Relaxed structures: MnFe5Co2

One point defect at a time was put into MnFe5Co2: Mn vacancy; B interstitial. The perfect cell has 32 atoms. Its lattice was held, and the atoms relaxed.

MnFe5Co2 (I4/mmm), spin-polarized, relaxed in r2SCAN:
{"group": "I4/mmm", "cell": {"a": 5.76, "c": 5.648}, "sites": [["Co", "4c", 0, 0.5, 0], ["Fe", "2a", 0, 0, 0], ["Fe", "8f", 0.25, 0.25, 0.25], ["Mn", "2b", 0, 0, 0.5]]}

A neutral Mn vacancy in MnFe5Co2 (I4/mmm), 32-atom cell, spin-polarized, relaxed in r2SCAN:
{"group": "I4/mmm", "cell": {"a": 8.145, "c": 11.297}, "sites": [["Co", "8f", 0.25, 0.25, 0.25], ["Co", "8h", 0.247, 0.247, 0], ["Fe", "4c", 0, 0.5, 0], ["Fe", "4e", 0, 0, 0.2459], ["Fe", "16n", 0, 0.2375, 0.3814], ["Fe", "16n", 0, 0.2505, 0.1258], ["Mn", "2a", 0, 0, 0], ["Mn", "4d", 0, 0.5, 0.25]]}

A neutral Mn vacancy in MnFe5Co2 (I4/mmm), 32-atom cell, spin-polarized, relaxed in PBEsol:
{"group": "I4/mmm", "cell": {"a": 7.93, "c": 11.129}, "sites": [["Co", "8f", 0.25, 0.25, 0.25], ["Co", "8h", 0.2485, 0.2485, 0], ["Fe", "4c", 0, 0.5, 0], ["Fe", "4e", 0, 0, 0.2473], ["Fe", "16n", 0, 0.243, 0.3785], ["Fe", "16n", 0, 0.2524, 0.1261], ["Mn", "2a", 0, 0, 0], ["Mn", "4d", 0, 0.5, 0.25]]}

A neutral B interstitial in MnFe5Co2 (I4/mmm), 32-atom cell, spin-polarized, relaxed in r2SCAN:
{"group": "Fmm2", "cell": {"a": 11.297, "b": 11.519, "c": 11.519}, "sites": [["B", "4a", 0, 0, 0.6323], ["Co", "4a", 0, 0, 0.2495], ["Co", "4a", 0, 0, 0.7881], ["Co", "8b", 0.25, 0.25, 0.0048], ["Co", "8c", 0, 0.2486, 0.5031], ["Co", "8d", 0.2477, 0, 0.7538], ["Fe", "4a", 0, 0, 0.0088], ["Fe", "4a", 0, 0, 0.4743], ["Fe", "8b", 0.25, 0.25, 0.2521], ["Fe", "16e", 0.1253, 0.1255, 0.6275], ["Fe", "16e", 0.1254, 0.125, 0.1288], ["Fe", "16e", 0.1277, 0.1272, 0.3738], ["Fe", "16e", 0.1277, 0.1282, 0.8839], ["Mn", "8c", 0, 0.2468, 0.7527], ["Mn", "8d", 0.2469, 0, 0.5041]]}

A neutral B interstitial in MnFe5Co2 (I4/mmm), 32-atom cell, spin-polarized, relaxed in PBEsol:
{"group": "Fmm2", "cell": {"a": 11.129, "b": 11.215, "c": 11.215}, "sites": [["B", "4a", 0, 0, 0.6304], ["Co", "4a", 0, 0, 0.2483], ["Co", "4a", 0, 0, 0.7883], ["Co", "8b", 0.25, 0.25, 0.0053], ["Co", "8c", 0, 0.249, 0.5032], ["Co", "8d", 0.2489, 0, 0.7541], ["Fe", "4a", 0, 0, 0.009], ["Fe", "4a", 0, 0, 0.4706], ["Fe", "8b", 0.25, 0.25, 0.2527], ["Fe", "16e", 0.125, 0.1252, 0.6283], ["Fe", "16e", 0.1256, 0.1254, 0.1288], ["Fe", "16e", 0.1275, 0.1275, 0.3744], ["Fe", "16e", 0.1281, 0.128, 0.8831], ["Mn", "8c", 0, 0.2486, 0.7542], ["Mn", "8d", 0.2484, 0, 0.5032]]}
